Trigonal La3Ni5HfO14 from first principles

The starting structure is that of La3Ga5HfO14 (P321), with Ga replaced by Ni.

VASP relaxed the atoms and the lattice in PBE+U, with PBE PAW potentials (O, Ni_pv, La, Hf_pv), a 520 eV cutoff, Gaussian smearing of 0.05 eV, U = 6.2 eV on Ni d and 3×3×5 k-points along the computed cell's own vectors. r2SCAN was run once at that geometry, with no U, from the same starting spins. The spins are collinear and spin–orbit coupling is left out, so no moment has an orbital part. An atom's moment is the part within a sphere round it, so the atoms' moments needn't add up to the cell's. In a test, such moments on V to Ni lay typically 0.2 to 0.4 μB from measured ordered moments. In a test, a search of spin orders like the one below ended with antiparallel spins for three in four known antiferromagnets, and with parallel ones for seven in eight ferromagnets.

Computing times, on virtual CPUs of a shared Intel Xeon server
Method | k-points | Work | Runs | Total CPU time
PBE+U (VASP) | 3×3×5 | 1 cell of 23 atoms, relaxed | 18 | 11 h
r2SCAN (VASP) | 3×3×5 | 1 cell of 23 atoms, fixed geometry | 1 | 2.7 h
A total includes any relaxation, mostly from another method's geometry, and further runs for band edges, spin states, other properties or references, whose cells and meshes can differ.

The PBE+U formation energy is against the pure elements, each relaxed by the same method but with no U on Ni. It includes the fitted corrections of Wang et al. (2021) that the Materials Project uses: −0.687 eV for each O and −2.541 eV for each Ni. In a test on known compounds, such values lay typically 0.05 eV per atom from measured enthalpies, and over 0.18 in one case of ten. It doesn't show whether the crystal is stable against other compounds.

Property | Method and value
Net spin moment of the 23-atom cell | PBE+U gives 3.00 μB, r2SCAN gives 3.00 μB
Formation energy | PBE+U gives −2.232 eV/atom
Volume | PBE+U gives 13.42 Å³ per atom

In PBE+U the state given has antiparallel spins that don't cancel, and a gap at the computed k-points. Its spins started with sizes of 3 μB on Ni. The crystal was first relaxed from a start with parallel spins, and two other patterns of signs were then tried at that geometry. The lower lay 83 meV per atom of Ni below the first state, so it was relaxed in its turn and is the one given. The first had parallel spins, with a net moment of 15.00 μB for this cell. An order that wasn't tried may lie lower. The relaxation kept the symmetry of the atoms and their starting spins. Any distortions of under 0.02 Å were then averaged out.

The crystal is trigonal, P321 (No. 150), with a = 8.306 Å, c = 5.165 Å. These and the sites are of the conventional cell, and the computed one has 23 atoms.

Element | Site | Position | Spin moment in PBE+U (μB) | Spin moment in r2SCAN (μB)
O | 6g | 0.1475, 0.2294, 0.2403 | 0.16 | 0.19
O | 2d | 1/3, 2/3, 0.1813 | −0.23 | −0.26
O | 6g | 0.4591, 0.1456, 0.3039 | 0.01 | 0.00
Ni | 2d | 2/3, 1/3, 0.4702 | −2.00 | −1.78
Ni | 3f | 0, 0.2446, 1/2 | 2.09 | 1.91
La | 3e | 0, 0.5739, 0 | 0.02 | 0.02
Hf | 1a | 0, 0, 0 | 0.03 | 0.01